Relaxed structures: Ba2ZrSnO6

In Ba2ZrSnO6, every Zr atom was replaced by Ti or Hf. Each began in the structure of Ba2ZrSnO6, and the atoms and the lattice relaxed within its symmetry.

Ba2TiSnO6 (P4/mmm), unstable to distortion according to a learned potential, relaxed in PBEsol (VASP):
{"group": "P4/mmm", "cell": {"a": 4.056, "c": 8.076}, "sites": [["Ba", "2g", 0, 0, 0.242], ["O", "2e", 0, 0.5, 0.5], ["O", "2f", 0, 0.5, 0], ["O", "2h", 0.5, 0.5, 0.2404], ["Sn", "1d", 0.5, 0.5, 0.5], ["Ti", "1c", 0.5, 0.5, 0]]}

Ba2TiSnO6 (P4/mmm), unstable to distortion according to a learned potential, relaxed in WC (SIESTA):
{"group": "P4/mmm", "cell": {"a": 4.076, "c": 8.099}, "sites": [["Ba", "2g", 0, 0, 0.2423], ["O", "2e", 0, 0.5, 0.5], ["O", "2f", 0, 0.5, 0], ["O", "2h", 0.5, 0.5, 0.2391], ["Sn", "1d", 0.5, 0.5, 0.5], ["Ti", "1c", 0.5, 0.5, 0]]}

Ba2TiSnO6 (P4/mmm), held on the lattice of Ba2ZrSnO6, relaxed in PBEsol (VASP):
{"group": "P4/mmm", "cell": {"a": 4.166, "c": 8.26}, "sites": [["Ba", "2g", 0, 0, 0.2406], ["O", "2e", 0, 0.5, 0.5], ["O", "2f", 0, 0.5, 0], ["O", "2h", 0.5, 0.5, 0.2392], ["Sn", "1d", 0.5, 0.5, 0.5], ["Ti", "1c", 0.5, 0.5, 0]]}

Ba2TiSnO6 (P4/mmm), held on the lattice of Ba2ZrSnO6, relaxed in WC (SIESTA):
{"group": "P4/mmm", "cell": {"a": 4.179, "c": 8.294}, "sites": [["Ba", "2g", 0, 0, 0.2411], ["O", "2e", 0, 0.5, 0.5], ["O", "2f", 0, 0.5, 0], ["O", "2h", 0.5, 0.5, 0.2379], ["Sn", "1d", 0.5, 0.5, 0.5], ["Ti", "1c", 0.5, 0.5, 0]]}
